Relaxed structures: BaAu4In6

In BaAu4In6, one In atom in 18 (11-fold site) was replaced by Ag or Pb. All runs used one cell of 33 atoms, in which the atoms and the lattice relaxed.

BaAu4In6 (P-6m2), relaxed in r2SCAN:
{"group": "P-6m2", "cell": {"a": 8.161, "c": 4.481}, "sites": [["Au", "1c", "1/3", "2/3", 0], ["Au", "3k", 0.4013, 0.2006, 0.5], ["Ba", "1a", 0, 0, 0], ["In", "3j", 0.5362, 0.0723, 0], ["In", "3k", 0.2002, 0.4004, 0.5]]}

BaAu4In6 (P-6m2), relaxed in PBEsol:
{"group": "P-6m2", "cell": {"a": 8.052, "c": 4.475}, "sites": [["Au", "1e", "2/3", "1/3", 0], ["Au", "3k", 0.2045, 0.409, 0.5], ["Ba", "1a", 0, 0, 0], ["In", "3j", 0.0709, 0.5355, 0], ["In", "3k", 0.3974, 0.1987, 0.5]]}

BaAu4In6 (P-6m2), relaxed in HSE06:
{"group": "P-6m2", "cell": {"a": 8.142, "c": 4.518}, "sites": [["Au", "1e", "2/3", "1/3", 0], ["Au", "3k", 0.2035, 0.4069, 0.5], ["Ba", "1a", 0, 0, 0], ["In", "3j", 0.0715, 0.5358, 0], ["In", "3k", 0.3999, 0.1999, 0.5]]}

BaAu4In6 (P-6m2), relaxed in HISS:
{"group": "P-6m2", "cell": {"a": 8.1, "c": 4.505}, "sites": [["Au", "1c", "1/3", "2/3", 0], ["Au", "3k", 0.4085, 0.2042, 0.5], ["Ba", "1a", 0, 0, 0], ["In", "3j", 0.5357, 0.0714, 0], ["In", "3k", 0.2001, 0.4002, 0.5]]}

Ag substituting for In (11-fold site) in BaAu4In6 (P-6m2), 1 in 18, relaxed in r2SCAN:
33
Lattice="4.0471 7.0098 -4.4948 4.0536 -7.0255 -4.5134 -8.1111 -0.0022 -4.5134" pbc="T T T"
In -2.432 3.241 -9.057
Ag -1.602 -3.768 -9.021
In 1.466 -3.741 -9.007
Au 4.015 -2.385 -8.995
Ba 0.024 -0.001 -9.02
In 4.071 0.458 -8.965
In 2.435 3.242 -8.985
Ba -4.058 6.976 -9.003
Au 1.605 -5.596 -6.762
In -3.971 -4.206 -6.841
In -5.683 -1.399 -6.764
In -2.421 -1.443 -6.827
In 2.417 -1.417 -6.764
Au -5.654 1.419 -6.806
Au -2.469 1.394 -6.766
Au 2.435 1.408 -6.752
Au 5.725 1.36 -6.755
In -0.036 2.805 -6.755
Au -4.039 4.136 -6.805
Au 4.038 4.185 -6.757
In -1.619 5.6 -6.755
In 1.593 5.626 -6.754
Au -1.555 -5.607 -6.723
In 4.086 -4.219 -6.701
Au -0.009 -2.85 -6.722
In 5.704 -1.496 -6.687
In 1.579 -3.787 -4.487
Au -4.045 -2.298 -4.533
Au 3.999 -2.317 -4.507
Ba -0.029 0.009 -4.507
In 4.063 0.514 -4.528
In -4.146 0.587 -4.521
In 2.45 3.268 -4.524

Ag substituting for In (11-fold site) in BaAu4In6 (P-6m2), 1 in 18, relaxed in PBEsol:
33
Lattice="3.9999 6.9281 -4.4762 4.0053 -6.942 -4.4931 -8.0146 -0.0023 -4.4931" pbc="T T T"
Ag -1.582 -3.723 -8.981
In 1.455 -3.695 -8.97
Au 3.962 -2.359 -8.953
Ba 0.025 0 -8.981
In -2.397 3.209 -9.01
Ba -4.008 6.893 -8.963
In 4.021 0.447 -8.934
In 2.399 3.21 -8.946
In -3.93 -4.172 -6.809
In -2.377 -1.419 -6.8
Au -5.55 1.429 -6.768
Au -3.997 4.051 -6.77
Au -1.508 -5.517 -6.698
Au 1.559 -5.514 -6.73
In 4.04 -4.185 -6.668
Au -0.013 -2.86 -6.7
In 5.647 -1.463 -6.659
In -5.628 -1.37 -6.739
In 2.371 -1.394 -6.729
Au -2.466 1.394 -6.739
Au 2.446 1.41 -6.724
Au 5.613 1.371 -6.726
In -0.03 2.758 -6.728
Au 3.996 4.095 -6.727
In -1.618 5.546 -6.726
In 1.591 5.564 -6.723
In 1.567 -3.734 -4.471
Au -3.997 -2.264 -4.515
Au 3.968 -2.298 -4.487
Ba -0.034 0.012 -4.487
In 4.011 0.499 -4.504
In -4.093 0.574 -4.498
In 2.413 3.235 -4.505

Ag substituting for In (11-fold site) in BaAu4In6 (P-6m2), 1 in 18, relaxed in HSE06:
33
Lattice="4.0479 7.0112 -4.5214 4.0483 -7.0231 -4.5396 -8.1063 -0.0056 -4.5396" pbc="T T T"
Ag -1.612 -3.763 -9.073
In 1.473 -3.734 -9.061
Ba 0.023 0.005 -9.072
In -2.426 3.242 -9.106
Ba -4.058 6.971 -9.056
In 4.069 0.457 -9.022
In 2.433 3.246 -9.038
In -3.978 -4.209 -6.88
In -2.42 -1.442 -6.863
Au -1.538 -5.594 -6.76
Au 1.582 -5.585 -6.802
Au -0.009 -2.874 -6.76
In -5.681 -1.403 -6.797
In 2.416 -1.413 -6.81
Au -5.628 1.427 -6.847
Au -2.485 1.405 -6.805
Au 2.463 1.423 -6.794
Au 5.687 1.383 -6.794
In -0.031 2.798 -6.792
Au -4.038 4.112 -6.847
Au 4.04 4.155 -6.795
In -1.621 5.602 -6.794
In 1.603 5.627 -6.796
In 4.081 -4.218 -6.744
In 5.698 -1.486 -6.727
Au -4.044 -2.305 -4.552
In 4.061 0.51 -4.551
In 2.447 3.269 -4.55
In 1.582 -3.784 -4.516
Au 3.993 -2.313 -4.534
Ba -0.02 0.004 -4.534
In -4.143 0.574 -4.546
Au -0.032 4.643 -4.515

Ag substituting for In (11-fold site) in BaAu4In6 (P-6m2), 1 in 18, relaxed in HISS:
33
Lattice="4.0317 6.9831 -4.511 4.0286 -6.9906 -4.5256 -8.0684 -0.0065 -4.5256" pbc="T T T"
In -2.41 3.229 -9.079
Ag -1.605 -3.744 -9.046
In 1.47 -3.714 -9.032
Au 4 -2.368 -9.025
Ba 0.026 0.01 -9.048
In 4.053 0.456 -8.999
In 2.426 3.236 -9.02
Ba -4.038 6.939 -9.03
In -3.962 -4.187 -6.862
Au 1.568 -5.557 -6.783
In -5.657 -1.403 -6.775
In -2.411 -1.434 -6.844
In 2.41 -1.4 -6.792
Au -5.604 1.415 -6.83
Au -2.477 1.405 -6.784
Au 2.46 1.426 -6.776
Au 5.655 1.384 -6.776
In -0.027 2.792 -6.773
Au -4.015 4.095 -6.828
Au 4.022 4.13 -6.776
In -1.604 5.575 -6.776
In 1.595 5.601 -6.779
Au -1.53 -5.57 -6.739
In 4.059 -4.195 -6.723
Au -0.004 -2.854 -6.738
In 5.669 -1.475 -6.705
In 1.575 -3.769 -4.504
Au -4.023 -2.296 -4.542
Au 3.968 -2.297 -4.521
Ba -0.018 0.004 -4.521
In 4.046 0.511 -4.537
In -4.122 0.568 -4.535
In 2.437 3.255 -4.533

Pb substituting for In (11-fold site) in BaAu4In6 (P-6m2), 1 in 18, relaxed in r2SCAN:
33
Lattice="4.1112 7.1207 -4.4465 4.1236 -7.1363 -4.4594 -8.242 0.003 -4.4594" pbc="T T T"
Pb -1.578 -3.85 -8.915
In 1.647 -3.808 -8.901
Ba -0.015 0.038 -8.908
Ba 8.19 -0.03 -8.908
In -4.122 0.524 -8.892
In 4.149 0.503 -8.905
In -2.497 3.271 -8.911
Au -0.003 4.699 -8.904
Au -5.888 1.311 -6.756
Au -4.076 4.376 -6.773
Au 1.669 -5.725 -6.716
In -4.122 -4.269 -6.721
In 4.102 -4.263 -6.68
In -2.504 -1.426 -6.689
In 2.499 -1.378 -6.726
Au -2.454 1.412 -6.654
Au 5.778 1.405 -6.678
Au 2.485 1.459 -6.687
In 0.004 2.843 -6.653
Au 4.085 4.23 -6.669
In -1.61 5.671 -6.678
In 1.646 5.687 -6.704
Au -1.709 -5.803 -6.597
Au 0.039 -2.701 -6.614
In -5.804 -1.48 -6.644
In 5.755 -1.44 -6.649
In -1.61 -3.822 -4.508
In 1.604 -3.837 -4.477
Au 4.027 -2.33 -4.455
Ba 0.02 -0.017 -4.455
In -4.125 0.472 -4.468
Au 0.036 4.765 -4.452
In 2.5 3.297 -4.403

Pb substituting for In (11-fold site) in BaAu4In6 (P-6m2), 1 in 18, relaxed in PBEsol:
33
Lattice="4.0415 7 -4.471 4.0559 -7.0128 -4.4779 -8.1012 0.0061 -4.4779" pbc="T T T"
Pb -1.576 -3.764 -8.954
Ba -0.005 0.021 -8.954
In -4.04 0.51 -8.957
In -2.438 3.23 -8.973
In 1.617 -3.736 -8.943
Ba 8.074 -0.023 -8.946
In 4.079 0.479 -8.927
Au 0.001 4.644 -8.942
Au -5.686 1.36 -6.788
Au -4.013 4.183 -6.801
Au 1.546 -5.569 -6.735
In -4.037 -4.211 -6.73
In 4.029 -4.225 -6.717
In -5.704 -1.418 -6.683
In -2.43 -1.375 -6.712
In 2.43 -1.368 -6.746
In 5.682 -1.416 -6.699
Au -2.508 1.447 -6.695
Au 2.482 1.444 -6.72
Au 5.642 1.406 -6.711
In -0.01 2.774 -6.698
Au 4.029 4.124 -6.703
In -1.616 5.597 -6.711
In 1.632 5.618 -6.725
Au -1.576 -5.633 -6.629
Au 0.033 -2.773 -6.642
In 1.591 -3.774 -4.472
In -1.588 -3.747 -4.49
Au 3.968 -2.294 -4.476
Ba 0.021 -0.015 -4.476
In -4.06 0.47 -4.486
In 2.448 3.244 -4.461
Au 0.018 4.673 -4.48

Pb substituting for In (11-fold site) in BaAu4In6 (P-6m2), 1 in 18, relaxed in HSE06:
33
Lattice="4.091 7.0858 -4.5003 4.1136 -7.1054 -4.5106 -8.2103 0.0098 -4.5106" pbc="T T T"
Pb -1.58 -3.823 -9.018
In 1.646 -3.788 -9.004
Ba -0.014 0.039 -9.014
Ba 8.16 -0.033 -9.011
In -4.104 0.52 -9.005
In 4.13 0.49 -9
In -2.483 3.268 -9.025
Au -0.003 4.686 -9.006
Au 1.606 -5.664 -6.787
In 4.089 -4.259 -6.762
In -4.098 -4.247 -6.791
In -2.481 -1.409 -6.763
In 2.483 -1.389 -6.801
Au -5.805 1.352 -6.829
Au 5.717 1.419 -6.757
Au 2.505 1.458 -6.765
Au -4.068 4.285 -6.845
In -1.618 5.654 -6.757
In 1.637 5.668 -6.78
Au -1.635 -5.732 -6.68
Au 0.036 -2.761 -6.696
In -5.769 -1.452 -6.724
In 5.739 -1.439 -6.734
Au -2.506 1.445 -6.738
In -0.003 2.828 -6.735
Au 4.077 4.18 -6.75
In -1.603 -3.799 -4.541
In 1.607 -3.819 -4.52
Au 4.026 -2.329 -4.507
Ba 0.024 -0.018 -4.507
In -4.11 0.472 -4.521
In 2.485 3.281 -4.473
Au 0.027 4.739 -4.508

Pb substituting for In (11-fold site) in BaAu4In6 (P-6m2), 1 in 18, relaxed in HISS:
33
Lattice="4.0734 7.0554 -4.4959 4.0863 -7.0655 -4.5001 -8.1621 0.0061 -4.5001" pbc="T T T"
Pb -1.571 -3.801 -8.999
In 1.641 -3.767 -8.99
Ba -0.016 0.036 -8.998
Ba 8.119 -0.017 -8.996
In -4.071 0.516 -8.993
In 4.107 0.492 -8.983
In -2.463 3.256 -9.01
Au 0.002 4.671 -8.986
Au 1.577 -5.619 -6.771
In -4.079 -4.223 -6.767
In 4.064 -4.23 -6.754
In 2.469 -1.384 -6.789
Au -5.747 1.357 -6.817
Au 2.497 1.455 -6.754
Au -4.043 4.245 -6.832
In 1.63 5.648 -6.765
Au -1.613 -5.69 -6.666
Au 0.037 -2.77 -6.681
In -5.731 -1.443 -6.709
In -2.468 -1.401 -6.743
In 5.702 -1.425 -6.731
Au -2.509 1.447 -6.727
Au 5.671 1.428 -6.747
In -0.004 2.817 -6.728
Au 4.06 4.163 -6.739
In -1.607 5.629 -6.747
In -1.591 -3.778 -4.522
In 1.602 -3.801 -4.504
Au 4.005 -2.314 -4.499
Ba 0.025 -0.016 -4.499
In -4.08 0.466 -4.508
In 2.474 3.264 -4.475
Au 0.028 4.715 -4.507
